Relaxed structures: Mg15BeC32

A second Be atom was put on Mg sites at different distances from the first, in Be-doped MgC2. All runs used one cell of 48 atoms, in which the atoms and the lattice relaxed.

Mg15BeC32 (Immm), relaxed in HSE06:
{"group": "Immm", "cell": {"a": 9.903, "b": 10.945, "c": 11.124}, "sites": [["Be", "2a", 0, 0, 0], ["C", "4g", 0, 0.1622, 0], ["C", "4g", 0, 0.2764, 0], ["C", "4h", 0, 0.1937, 0.5], ["C", "4h", 0, 0.3068, 0.5], ["C", "8l", 0, 0.0566, 0.2583], ["C", "8l", 0, 0.4434, 0.2467], ["C", "8m", 0.2436, 0.5, 0.0558], ["C", "8m", 0.2491, 0.5, 0.4441], ["C", "16o", 0.2495, 0.2486, 0.1942], ["Mg", "2b", 0, 0.5, 0.5], ["Mg", "2c", 0, 0, 0.5], ["Mg", "2d", 0, 0.5, 0], ["Mg", "8l", 0, 0.2497, 0.2578], ["Mg", "8m", 0.2483, 0, 0.2504], ["Mg", "8n", 0.2466, 0.241, 0]]}

Mg15BeC32 (Immm), relaxed in PBEsol:
{"group": "Immm", "cell": {"a": 9.813, "b": 10.934, "c": 11.108}, "sites": [["Be", "2a", 0, 0, 0], ["C", "4g", 0, 0.1628, 0], ["C", "4g", 0, 0.2782, 0], ["C", "4h", 0, 0.1931, 0.5], ["C", "4h", 0, 0.3073, 0.5], ["C", "8l", 0, 0.0571, 0.2571], ["C", "8l", 0, 0.4429, 0.2469], ["C", "8m", 0.2445, 0.5, 0.0564], ["C", "8m", 0.2495, 0, 0.0564], ["C", "16o", 0.2495, 0.2487, 0.1936], ["Mg", "2b", 0, 0.5, 0.5], ["Mg", "2c", 0, 0, 0.5], ["Mg", "2d", 0, 0.5, 0], ["Mg", "8l", 0, 0.2498, 0.2555], ["Mg", "8m", 0.2482, 0, 0.2503], ["Mg", "8n", 0.2475, 0.2421, 0]]}

Mg15BeC32 (Immm), relaxed in r2SCAN:
{"group": "Immm", "cell": {"a": 9.881, "b": 10.966, "c": 11.148}, "sites": [["Be", "2a", 0, 0, 0], ["C", "4g", 0, 0.1619, 0], ["C", "4g", 0, 0.2761, 0], ["C", "4h", 0, 0.1936, 0.5], ["C", "4h", 0, 0.3069, 0.5], ["C", "8l", 0, 0.0566, 0.2587], ["C", "8l", 0, 0.4434, 0.2469], ["C", "8m", 0.2438, 0.5, 0.0559], ["C", "8m", 0.2486, 0.5, 0.4441], ["C", "16o", 0.2495, 0.2484, 0.1942], ["Mg", "2b", 0, 0.5, 0.5], ["Mg", "2c", 0, 0, 0.5], ["Mg", "2d", 0, 0.5, 0], ["Mg", "8l", 0, 0.2498, 0.2586], ["Mg", "8m", 0.2485, 0, 0.2505], ["Mg", "8n", 0.2465, 0.2406, 0]]}

Mg7BeC16 (Cm), close pair, relaxed in HSE06:
{"group": "Cm", "cell": {"a": 14.808, "b": 10.847, "c": 10.01, "beta": 131.97}, "sites": [["Be", "2a", 0, 0, 0.9536], ["Be", "2a", 0.2926, 0.5, 0.5862], ["C", "2a", 0.1574, 0, 0.1511], ["C", "2a", 0.1905, 0, 0.6893], ["C", "2a", 0.1922, 0.5, 0.1784], ["C", "2a", 0.2275, 0.5, 0.7268], ["C", "2a", 0.2702, 0, 0.2758], ["C", "2a", 0.3032, 0, 0.7983], ["C", "2a", 0.3046, 0.5, 0.2966], ["C", "2a", 0.3413, 0.5, 0.8367], ["C", "4b", 0.0035, 0.0571, 0.2602], ["C", "4b", 0.0552, 0.2546, 0.5565], ["C", "4b", 0.0562, 0.2614, 0.0579], ["C", "4b", 0.2358, 0.1939, 0.9859], ["C", "4b", 0.2411, 0.227, 0.491], ["C", "4b", 0.2418, 0.308, 0.9869], ["C", "4b", 0.2521, 0.3415, 0.5103], ["C", "4b", 0.4425, 0.248, 0.4439], ["C", "4b", 0.4435, 0.2407, 0.9426], ["C", "4b", 0.4787, 0.0571, 0.7208], ["C", "4b", 0.484, 0.0571, 0.2426], ["C", "4b", 0.4842, 0.4427, 0.7403], ["Mg", "2a", 0.2482, 0, 0.4911], ["Mg", "2a", 0.2699, 0, 0.0309], ["Mg", "2a", 0.2862, 0.5, 0.0331], ["Mg", "2a", 0.4965, 0, 0.4987], ["Mg", "2a", 0.4977, 0.5, 0.4916], ["Mg", "2a", 0.4979, 0, 0.9914], ["Mg", "4b", 0.0182, 0.2521, 0.7705], ["Mg", "4b", 0.0254, 0.2519, 0.2722], ["Mg", "4b", 0.2497, 0.2724, 0.2525], ["Mg", "4b", 0.2499, 0.2442, 0.7511]]}

Mg7BeC16 (Cm), close pair, relaxed in PBEsol:
{"group": "Cm", "cell": {"a": 14.716, "b": 10.827, "c": 9.899, "beta": 131.65}, "sites": [["Be", "2a", 0.0005, 0, 0.0448], ["Be", "2a", 0.2059, 0, 0.4141], ["C", "2a", 0.16, 0, 0.164], ["C", "2a", 0.1951, 0, 0.7012], ["C", "2a", 0.1962, 0.5, 0.2004], ["C", "2a", 0.2282, 0.5, 0.723], ["C", "2a", 0.2751, 0, 0.2766], ["C", "2a", 0.3086, 0, 0.821], ["C", "2a", 0.31, 0.5, 0.3101], ["C", "2a", 0.3423, 0.5, 0.8484], ["C", "4b", 0.0162, 0.4423, 0.7592], ["C", "4b", 0.0178, 0.0579, 0.262], ["C", "4b", 0.0209, 0.4423, 0.2781], ["C", "4b", 0.0567, 0.2574, 0.0579], ["C", "4b", 0.0576, 0.2518, 0.5565], ["C", "4b", 0.2469, 0.1587, 0.4895], ["C", "4b", 0.2581, 0.1915, 0.0126], ["C", "4b", 0.2583, 0.2746, 0.5086], ["C", "4b", 0.265, 0.3067, 0.0148], ["C", "4b", 0.443, 0.2405, 0.9412], ["C", "4b", 0.4438, 0.2458, 0.4428], ["C", "4b", 0.4972, 0.4423, 0.7415], ["Mg", "2a", 0.002, 0.5, 0.5003], ["Mg", "2a", 0.0021, 0.5, 0.0075], ["Mg", "2a", 0.0025, 0, 0.5069], ["Mg", "2a", 0.2136, 0, 0.9666], ["Mg", "2a", 0.2306, 0.5, 0.9704], ["Mg", "2a", 0.2518, 0.5, 0.5082], ["Mg", "4b", 0.2498, 0.2556, 0.249], ["Mg", "4b", 0.2499, 0.2294, 0.7474], ["Mg", "4b", 0.4744, 0.2483, 0.7275], ["Mg", "4b", 0.4821, 0.2482, 0.2298]]}

Mg7BeC16 (Cm), close pair, relaxed in r2SCAN:
{"group": "Cm", "cell": {"a": 14.804, "b": 10.867, "c": 9.982, "beta": 131.84}, "sites": [["Be", "2a", 0.2086, 0, 0.4154], ["Be", "2a", 0.4998, 0.5, 0.0465], ["C", "2a", 0.1583, 0, 0.1626], ["C", "2a", 0.1955, 0, 0.7039], ["C", "2a", 0.197, 0.5, 0.2014], ["C", "2a", 0.2299, 0.5, 0.7244], ["C", "2a", 0.2722, 0, 0.2723], ["C", "2a", 0.3081, 0, 0.8217], ["C", "2a", 0.3097, 0.5, 0.3106], ["C", "2a", 0.3428, 0.5, 0.8494], ["C", "4b", 0.0155, 0.0574, 0.2605], ["C", "4b", 0.0158, 0.4429, 0.7577], ["C", "4b", 0.021, 0.4429, 0.2785], ["C", "4b", 0.0567, 0.2595, 0.0577], ["C", "4b", 0.0577, 0.2516, 0.5562], ["C", "4b", 0.2481, 0.1584, 0.4902], ["C", "4b", 0.2578, 0.1919, 0.0125], ["C", "4b", 0.2591, 0.273, 0.5092], ["C", "4b", 0.264, 0.306, 0.0139], ["C", "4b", 0.444, 0.2382, 0.942], ["C", "4b", 0.4449, 0.2454, 0.4435], ["C", "4b", 0.4969, 0.4429, 0.7402], ["Mg", "2a", 0.0023, 0.5, 0.0081], ["Mg", "2a", 0.0025, 0, 0.5076], ["Mg", "2a", 0.0032, 0.5, 0.5009], ["Mg", "2a", 0.213, 0, 0.9668], ["Mg", "2a", 0.23, 0.5, 0.9692], ["Mg", "2a", 0.2517, 0.5, 0.5089], ["Mg", "4b", 0.2503, 0.2563, 0.2489], ["Mg", "4b", 0.2504, 0.2269, 0.7477], ["Mg", "4b", 0.4744, 0.2482, 0.7274], ["Mg", "4b", 0.4812, 0.2479, 0.2289]]}

Mg7BeC16 (Immm), middle pair, relaxed in HSE06:
{"group": "Immm", "cell": {"a": 9.924, "b": 10.743, "c": 11.14}, "sites": [["Be", "2a", 0, 0, 0], ["Be", "2b", 0, 0.5, 0.5], ["C", "4g", 0, 0.1636, 0], ["C", "4g", 0, 0.2797, 0], ["C", "4h", 0, 0.2203, 0.5], ["C", "4h", 0, 0.3364, 0.5], ["C", "8l", 0, 0.0574, 0.2635], ["C", "8l", 0, 0.4426, 0.2372], ["C", "8m", 0.2499, 0.5, 0.0558], ["C", "8m", 0.25, 0, 0.0559], ["C", "16o", 0.25, 0.2484, 0.1942], ["Mg", "2c", 0, 0, 0.5], ["Mg", "2d", 0, 0.5, 0], ["Mg", "8l", 0, 0.2501, 0.2519], ["Mg", "8m", 0.25, 0, 0.2506], ["Mg", "8n", 0.2491, 0.2385, 0]]}

Mg7BeC16 (Immm), middle pair, relaxed in PBEsol:
{"group": "Immm", "cell": {"a": 9.821, "b": 10.735, "c": 11.123}, "sites": [["Be", "2a", 0, 0, 0], ["Be", "2b", 0, 0.5, 0.5], ["C", "4g", 0, 0.1639, 0], ["C", "4g", 0, 0.2813, 0], ["C", "4h", 0, 0.2187, 0.5], ["C", "4h", 0, 0.3361, 0.5], ["C", "8l", 0, 0.0579, 0.2623], ["C", "8l", 0, 0.442, 0.2382], ["C", "8m", 0.2499, 0.5, 0.0563], ["C", "8m", 0.25, 0.5, 0.4436], ["C", "16o", 0.25, 0.2513, 0.3063], ["Mg", "2c", 0, 0, 0.5], ["Mg", "2d", 0, 0.5, 0], ["Mg", "8l", 0, 0.2501, 0.2519], ["Mg", "8m", 0.25, 0, 0.2504], ["Mg", "8n", 0.2493, 0.2401, 0]]}

Mg7BeC16 (Immm), middle pair, relaxed in r2SCAN:
{"group": "Immm", "cell": {"a": 9.91, "b": 10.76, "c": 11.163}, "sites": [["Be", "2a", 0, 0, 0], ["Be", "2b", 0, 0.5, 0.5], ["C", "4g", 0, 0.1633, 0], ["C", "4g", 0, 0.2796, 0], ["C", "4h", 0, 0.2204, 0.5], ["C", "4h", 0, 0.3367, 0.5], ["C", "8l", 0, 0.0575, 0.2638], ["C", "8l", 0, 0.4425, 0.2373], ["C", "8m", 0.2498, 0.5, 0.0558], ["C", "8m", 0.25, 0, 0.0559], ["C", "16o", 0.2499, 0.2517, 0.3058], ["Mg", "2c", 0, 0, 0.5], ["Mg", "2d", 0, 0.5, 0], ["Mg", "8l", 0, 0.2502, 0.2539], ["Mg", "8m", 0.2499, 0, 0.2506], ["Mg", "8n", 0.2483, 0.2383, 0]]}

Mg7BeC16 (Immm), far pair, relaxed in HSE06:
{"group": "Immm", "cell": {"a": 9.787, "b": 10.853, "c": 11.158}, "sites": [["Be", "2a", 0, 0, 0], ["Be", "2d", 0, 0.5, 0], ["C", "4g", 0, 0.1711, 0], ["C", "4g", 0, 0.287, 0], ["C", "4h", 0, 0.1921, 0.5], ["C", "4h", 0, 0.3061, 0.5], ["C", "8l", 0, 0.057, 0.2633], ["C", "8l", 0, 0.443, 0.2572], ["C", "8m", 0.2236, 0.5, 0.0558], ["C", "8m", 0.2449, 0, 0.0558], ["C", "16o", 0.2494, 0.2495, 0.1943], ["Mg", "2b", 0, 0.5, 0.5], ["Mg", "2c", 0, 0, 0.5], ["Mg", "8l", 0, 0.2499, 0.2612], ["Mg", "8m", 0.2474, 0.5, 0.2496], ["Mg", "8n", 0.2439, 0.2444, 0]]}

Mg7BeC16 (Immm), far pair, relaxed in PBEsol:
{"group": "Immm", "cell": {"a": 9.73, "b": 10.789, "c": 11.13}, "sites": [["Be", "2a", 0, 0, 0], ["Be", "2d", 0, 0.5, 0], ["C", "4g", 0, 0.1828, 0], ["C", "4g", 0, 0.3009, 0], ["C", "4h", 0, 0.192, 0.5], ["C", "4h", 0, 0.3075, 0.5], ["C", "8l", 0, 0.0577, 0.2583], ["C", "8l", 0, 0.4423, 0.2551], ["C", "8m", 0.2334, 0.5, 0.0564], ["C", "8m", 0.2407, 0, 0.0564], ["C", "16o", 0.2496, 0.25, 0.1937], ["Mg", "2b", 0, 0.5, 0.5], ["Mg", "2c", 0, 0, 0.5], ["Mg", "8l", 0, 0.25, 0.2558], ["Mg", "8m", 0.2493, 0.5, 0.2499], ["Mg", "8n", 0.247, 0.2489, 0]]}

Mg7BeC16 (Immm), far pair, relaxed in r2SCAN:
{"group": "Immm", "cell": {"a": 9.766, "b": 10.879, "c": 11.188}, "sites": [["Be", "2a", 0, 0, 0], ["Be", "2d", 0, 0.5, 0], ["C", "4g", 0, 0.1703, 0], ["C", "4g", 0, 0.2862, 0], ["C", "4h", 0, 0.1921, 0.5], ["C", "4h", 0, 0.306, 0.5], ["C", "8l", 0, 0.057, 0.2643], ["C", "8l", 0, 0.443, 0.2586], ["C", "8m", 0.2235, 0.5, 0.0558], ["C", "8m", 0.2452, 0, 0.0557], ["C", "16o", 0.2494, 0.2495, 0.1943], ["Mg", "2b", 0, 0.5, 0.5], ["Mg", "2c", 0, 0, 0.5], ["Mg", "8l", 0, 0.25, 0.2631], ["Mg", "8m", 0.2474, 0.5, 0.2496], ["Mg", "8n", 0.2435, 0.2441, 0]]}
